Relaxed structures: Sb6S2Te7

In Sb6S2Te7, every Sb atom was replaced by As or Bi. Each began in the structure of Sb6S2Te7, and the atoms and the lattice relaxed within its symmetry.

Sb6S2Te7 (C2/m), relaxed in r2SCAN+D3(BJ) (VASP):
{"group": "C2/m", "cell": {"a": 20.64, "b": 4.198, "c": 13.947, "beta": 129.61}, "sites": [["S", "4i", 0.0304, 0, 0.2378], ["Sb", "4i", 0.0235, 0.5, 0.3557], ["Sb", "4i", 0.1284, 0, 0.959], ["Sb", "4i", 0.1998, 0, 0.6999], ["Te", "2c", 0, 0, 0.5], ["Te", "4i", 0.1129, 0.5, 0.0967], ["Te", "4i", 0.1693, 0.5, 0.8365], ["Te", "4i", 0.2142, 0.5, 0.5641]]}

Sb6S2Te7 (C2/m), relaxed in rev-vdW-DF2 (VASP):
{"group": "C2/m", "cell": {"a": 20.331, "b": 4.23, "c": 13.908, "beta": 128.87}, "sites": [["S", "4i", 0.0357, 0, 0.2382], ["Sb", "4i", 0.0267, 0.5, 0.3559], ["Sb", "4i", 0.1265, 0, 0.9601], ["Sb", "4i", 0.2005, 0, 0.7002], ["Te", "2c", 0, 0, 0.5], ["Te", "4i", 0.1099, 0.5, 0.0992], ["Te", "4i", 0.1699, 0.5, 0.8378], ["Te", "4i", 0.2184, 0.5, 0.5652]]}

As6S2Te7 (C2/m), relaxed in rev-vdW-DF2 (VASP):
{"group": "C2/m", "cell": {"a": 19.655, "b": 4.0, "c": 13.212, "beta": 129.51}, "sites": [["As", "4i", 0.019, 0.5, 0.3525], ["As", "4i", 0.1256, 0, 0.9553], ["As", "4i", 0.1986, 0, 0.6991], ["S", "4i", 0.029, 0, 0.2355], ["Te", "2c", 0, 0, 0.5], ["Te", "4i", 0.1138, 0.5, 0.0976], ["Te", "4i", 0.1693, 0.5, 0.8372], ["Te", "4i", 0.212, 0.5, 0.5625]]}

Bi6S2Te7 (C2/m), relaxed in rev-vdW-DF2 (VASP):
{"group": "C2/m", "cell": {"a": 20.557, "b": 4.337, "c": 14.199, "beta": 128.39}, "sites": [["Bi", "4i", 0.0299, 0.5, 0.3571], ["Bi", "4i", 0.1264, 0, 0.9624], ["Bi", "4i", 0.2015, 0, 0.7001], ["S", "4i", 0.0383, 0, 0.2396], ["Te", "2c", 0, 0, 0.5], ["Te", "4i", 0.1095, 0.5, 0.1002], ["Te", "4i", 0.1705, 0.5, 0.8385], ["Te", "4i", 0.2195, 0.5, 0.5655]]}

As6S2Te7 (C2/m), held on the lattice of Sb6S2Te7, relaxed in r2SCAN+D3(BJ) (VASP):
{"group": "C2/m", "cell": {"a": 20.639, "b": 4.198, "c": 13.944, "beta": 129.6}, "sites": [["As", "4i", 0.0017, 0.5, 0.656], ["As", "4i", 0.1284, 0, 0.9444], ["As", "4i", 0.2096, 0, 0.7038], ["S", "4i", 0.0092, 0, 0.2302], ["Te", "2c", 0, 0, 0.5], ["Te", "4i", 0.1197, 0.5, 0.0796], ["Te", "4i", 0.1655, 0.5, 0.8289], ["Te", "4i", 0.2217, 0.5, 0.5869]]}

As6S2Te7 (C2/m), held on the lattice of Sb6S2Te7, relaxed in rev-vdW-DF2 (VASP):
{"group": "C2/m", "cell": {"a": 20.331, "b": 4.23, "c": 13.906, "beta": 128.87}, "sites": [["As", "4i", 0.0062, 0.5, 0.3472], ["As", "4i", 0.1285, 0, 0.9456], ["As", "4i", 0.2026, 0, 0.6987], ["S", "4i", 0.0146, 0, 0.2335], ["Te", "2c", 0, 0, 0.5], ["Te", "4i", 0.1197, 0.5, 0.0838], ["Te", "4i", 0.1663, 0.5, 0.8288], ["Te", "4i", 0.2132, 0.5, 0.5735]]}
